Ba2AgAuTe2F2 (P-4m2)

This crystal was built from Ba2AgCuTe2F2 (P-4m2) by replacing Cu by Au.

How was it computed?
We optimised the atoms and lattice with plane-wave HSE06 in VASP, keeping the symmetry. For comparison we relaxed it with r2SCAN (VASP) and the machine-learned potential SevenNet-l3i5.

Computing times, on virtual CPUs of a shared Intel Xeon server
Method | k-points | One run
HSE06 (VASP) | 4×4×2 | not given
r2SCAN (VASP) | 6×6×3 | not given
rSCAN (GPAW) | 6×6×3 | 11 min on 6 CPUs
DD-RSH-CAM (VASP) | 4×4×2 | not given
SevenNet-l3i5 | n/a | under 1 s on 1 CPU
One run is the wall time to compute the 8-atom cell from scratch, at fixed geometry with those k-points, plus any analysis of its bands, orbitals and charges, which differs between methods. One run of DD-RSH-CAM (VASP) leaves out the run for its permittivity. Semilocal runs correct the energies, forces and stresses of HSE06 (VASP) for a coarse k-mesh, and a single run's time leaves them out.

A machine-learned potential finds that this structure, once disturbed, distorts and gains at least 10 meV per atom. Spin-orbit coupling is left out of the properties listed below, though the crystal holds Te. The HSE06 k-mesh is coarse, which can put its gap about 0.05 eV off.

What does the calculation predict?
Band gap (eV): HSE06 gives 1.81, r2SCAN gives 1.31
Formation energy (eV/atom): HSE06 gives −2.104, r2SCAN gives −2.153, SevenNet-l3i5 gives −1.966
Volume per atom (Å³): HSE06 gives 24.81, r2SCAN gives 24.68, SevenNet-l3i5 gives 25.66
Harmonic-mean electron mass (m_e): HSE06 gives 0.278, r2SCAN gives 0.301

In HSE06 the gap is direct; the valence edge is mainly Te p; the conduction edge is mainly Au s, Te s and Te p. HLE16 in the program VASP disagrees on the harmonic-mean electron mass, giving 0.447 m_e. All-electron LDA in the program FLEUR disagrees on the band gap, giving 0.81 eV.

What is known of its stability?
At 0 K, PBEsol in the program VASP finds a vibration that is very soft or unstable.

Where are the atoms?
The crystal is tetragonal (P-4m2). Its primitive cell in extended XYZ format, in Å:
8
Lattice="4.5472 0 0 0 4.5472 0 0 0 9.5983" pbc="T T T"
F 2.274 2.274 4.799
F 0 0 4.799
Au 2.274 2.274 0
Ag 0 0 0
Te 0 2.274 7.837
Te 2.274 0 1.761
Ba 0 2.274 3.375
Ba 2.274 0 6.223